Relaxed structures: CaPbH4

In CaPbH4, every Pb atom was replaced by Ge, Sn or Ba. Each began in the structure of CaPbH4, and the atoms and the lattice relaxed within its symmetry.

CaBaH4 (P-6m2), held on the lattice of CaPbH4, relaxed in LDA (GPAW):
{"group": "P-6m2", "cell": {"a": 3.839, "c": 5.117}, "sites": [["Ba", "1c", "1/3", "2/3", 0], ["Ca", "1f", "2/3", "1/3", 0.5], ["H", "1d", "1/3", "2/3", 0.5], ["H", "1e", "2/3", "1/3", 0], ["H", "2g", 0, 0, 0.2772]]}
